Relaxed structures: WMo3Se8

Shear strain was applied to WMo3Se8 between [0001] and [11-20]. The strain is the decrease of the right angle between them, in hundredths of a radian. Only the atoms relaxed in the strained cells.

WMo3Se8 (P-6m2), relaxed in PBE+D3(BJ) (our DFT code):
{"group": "P-6m2", "cell": {"a": 3.278, "c": 25.493}, "sites": [["Mo", "1b", 0, 0, 0.5], ["Mo", "2h", "1/3", "2/3", 0.2503], ["Se", "2g", 0, 0, 0.1847], ["Se", "2g", 0, 0, 0.316], ["Se", "2h", "1/3", "2/3", 0.0661], ["Se", "2h", "1/3", "2/3", 0.4343], ["W", "1a", 0, 0, 0]]}

WMo3Se8 (P-6m2), relaxed in LDA (SIESTA):
{"group": "P-6m2", "cell": {"a": 3.27, "c": 25.352}, "sites": [["Mo", "1b", 0, 0, 0.5], ["Mo", "2h", "1/3", "2/3", 0.25], ["Se", "2g", 0, 0, 0.1837], ["Se", "2g", 0, 0, 0.3163], ["Se", "2h", "1/3", "2/3", 0.0666], ["Se", "2h", "1/3", "2/3", 0.4337], ["W", "1a", 0, 0, 0]]}

WMo3Se8 (P-6m2), +1.5% shear strain between [0001] and [11-20], relaxed in PBE+D3(BJ) (our DFT code):
{"group": "C2", "cell": {"a": 3.278, "b": 5.677, "c": 25.494, "beta": 90.86}, "sites": [["Mo", "2b", 0, 0.9995, 0.5], ["Mo", "4c", 0.0002, 0.3339, 0.2503], ["Se", "4c", 0.0069, 0.0005, 0.8153], ["Se", "4c", 0.0071, 0.3328, 0.5657], ["Se", "4c", 0.0072, 0.3328, 0.0661], ["Se", "4c", 0.0073, 0.0005, 0.316], ["W", "2a", 0, 0.9995, 0]]}

WMo3Se8 (P-6m2), +1.5% shear strain between [0001] and [11-20], relaxed in r2SCAN+D3(BJ) (our DFT code):
{"group": "C2", "cell": {"a": 3.3, "b": 5.716, "c": 26.071, "beta": 90.86}, "sites": [["Mo", "2b", 0, 0.9994, 0.5], ["Mo", "4c", 0.0003, 0.3339, 0.2503], ["Se", "4c", 0.0068, 0.0006, 0.8132], ["Se", "4c", 0.0071, 0.3327, 0.5635], ["Se", "4c", 0.0072, 0.3328, 0.0638], ["Se", "4c", 0.0074, 0.0006, 0.3138], ["W", "2a", 0, 0.9994, 0]]}

WMo3Se8 (P-6m2), +1.5% shear strain between [0001] and [11-20], relaxed in LDA (SIESTA):
{"group": "C2", "cell": {"a": 3.27, "b": 5.663, "c": 25.352, "beta": 90.86}, "sites": [["Mo", "2b", 0, 0.9988, 0.5], ["Mo", "4c", 0.0008, 0.3348, 0.25], ["Se", "4c", 0.0064, 0.0015, 0.8163], ["Se", "4c", 0.0072, 0.3321, 0.5663], ["Se", "4c", 0.0073, 0.3315, 0.0666], ["Se", "4c", 0.0081, 0.0015, 0.3163], ["W", "2a", 0, 0.9982, 0]]}

WMo3Se8 (P-6m2), +3% shear strain between [0001] and [11-20], relaxed in PBE+D3(BJ) (our DFT code):
{"group": "C2", "cell": {"a": 3.278, "b": 5.677, "c": 25.496, "beta": 91.72}, "sites": [["Mo", "2b", 0, 0.9975, 0.5], ["Mo", "4c", 0.0003, 0.3358, 0.2503], ["Se", "4c", 0.0139, 0.0024, 0.8153], ["Se", "4c", 0.0143, 0.3308, 0.5657], ["Se", "4c", 0.0145, 0.331, 0.0661], ["Se", "4c", 0.0146, 0.0024, 0.316], ["W", "2a", 0, 0.9977, 0]]}

WMo3Se8 (P-6m2), +3% shear strain between [0001] and [11-20], relaxed in r2SCAN+D3(BJ) (our DFT code):
{"group": "C2", "cell": {"a": 3.3, "b": 5.716, "c": 26.073, "beta": 91.72}, "sites": [["Mo", "2b", 0, 0.9967, 0.5], ["Mo", "4c", 0.0012, 0.3366, 0.7497], ["Se", "4c", 0.013, 0.0033, 0.3139], ["Se", "4c", 0.0143, 0.33, 0.5635], ["Se", "4c", 0.0144, 0.3301, 0.0638], ["Se", "4c", 0.0155, 0.0033, 0.8132], ["W", "2a", 0, 0.9967, 0]]}

WMo3Se8 (P-6m2), +3% shear strain between [0001] and [11-20], relaxed in LDA (SIESTA):
{"group": "C2", "cell": {"a": 3.27, "b": 5.663, "c": 25.354, "beta": 91.72}, "sites": [["Mo", "2b", 0, 0.9974, 0.5], ["Mo", "4c", 0.0011, 0.3362, 0.25], ["Se", "4c", 0.0132, 0.0029, 0.8163], ["Se", "4c", 0.0143, 0.3307, 0.5663], ["Se", "4c", 0.0144, 0.3301, 0.0666], ["Se", "4c", 0.0154, 0.0029, 0.3163], ["W", "2a", 0, 0.9968, 0]]}

WMo3Se8 (P-6m2), +4.5% shear strain between [0001] and [11-20], relaxed in PBE+D3(BJ) (our DFT code):
{"group": "C2", "cell": {"a": 3.278, "b": 5.677, "c": 25.5, "beta": 92.58}, "sites": [["Mo", "2b", 0, 0.9946, 0.5], ["Mo", "4c", 0.0003, 0.3387, 0.2503], ["Se", "4c", 0.0212, 0.0054, 0.8153], ["Se", "4c", 0.0215, 0.3279, 0.5657], ["Se", "4c", 0.0218, 0.328, 0.0661], ["Se", "4c", 0.0218, 0.0054, 0.316], ["W", "2a", 0, 0.9947, 0]]}

WMo3Se8 (P-6m2), +4.5% shear strain between [0001] and [11-20], relaxed in r2SCAN+D3(BJ) (our DFT code):
{"group": "C2", "cell": {"a": 3.301, "b": 5.716, "c": 26.077, "beta": 92.58}, "sites": [["Mo", "2b", 0, 0.9946, 0.5], ["Mo", "4c", 0.0017, 0.3391, 0.7497], ["Se", "4c", 0.0198, 0.0058, 0.3139], ["Se", "4c", 0.0215, 0.3279, 0.5635], ["Se", "4c", 0.0217, 0.3273, 0.0638], ["Se", "4c", 0.0232, 0.0058, 0.8132], ["W", "2a", 0, 0.994, 0]]}

WMo3Se8 (P-6m2), +4.5% shear strain between [0001] and [11-20], relaxed in LDA (SIESTA):
{"group": "C2", "cell": {"a": 3.271, "b": 5.663, "c": 25.357, "beta": 92.58}, "sites": [["Mo", "2b", 0, 0.9951, 0.5], ["Mo", "4c", 0.0049, 0.3381, 0.2499], ["Se", "4c", 0.0167, 0.0047, 0.8164], ["Se", "4c", 0.0215, 0.3284, 0.5663], ["Se", "4c", 0.0218, 0.3286, 0.0666], ["Se", "4c", 0.0264, 0.0048, 0.3162], ["W", "2a", 0, 0.9954, 0]]}
